Monoclinic NaZnO4 from first principles

This crystal was built from NaLiO4 (P2/m; itself made from LiO2 by substitution) by replacing Li by Zn.

How was it computed?
VASP relaxed the cell in PBEsol, with PBE PAW potentials (O, Na_pv, Zn), a 520 eV cutoff, Gaussian smearing of 0.1 eV. A copy was also relaxed with the machine-learned potential SevenNet-l3i5.

Computing times, on virtual CPUs of a shared server
Method | k-points | One run
PBEsol (VASP) | 10×12×8 | 3.7 min on 1 CPU
SevenNet-l3i5 | n/a | 1 s on 1 CPU
One run is the wall time to compute the 6-atom cell from scratch, at fixed geometry with those k-points, plus any analysis of its bands, orbitals and charges, which differs between methods.

The density of states is a broadened average over interpolated bands, and can be 20% or more from the value at the Fermi level itself. A review of the runs doubts the density of states, as the average over energy may be far from the value at the Fermi level itself, and can even change the other way.

Where are the atoms?
The crystal is monoclinic (P2/m). Its primitive cell in extended XYZ format, in Å:
6
Lattice="3.9508 0 -0.0778 0 3.1667 0 -0.0925 0 5.1316" pbc="T T T"
Zn 1.929 1.583 2.527
O 2.421 1.583 0.487
O 1.437 1.583 4.567
O 0.596 0 2.235
O 3.262 0 2.819
Na 0 0 0

What does the calculation predict?
Formation energy (eV/atom): PBEsol gives −0.787, SevenNet-l3i5 gives −0.748
Volume per atom (Å³): PBEsol gives 10.70, SevenNet-l3i5 gives 11.32
Density of states at E_F (states/eV per atom): PBEsol gives 0.74
Highest phonon at Γ (cm⁻¹): PBEsol gives 1044, SevenNet-l3i5 gives 1030

It has no band gap in PBEsol, and the states at the Fermi level are mainly O p.

What is known of its stability?
At 0 K, PBEsol finds no imaginary vibration at the zone centre, though SevenNet-l3i5 finds it unstable against strain.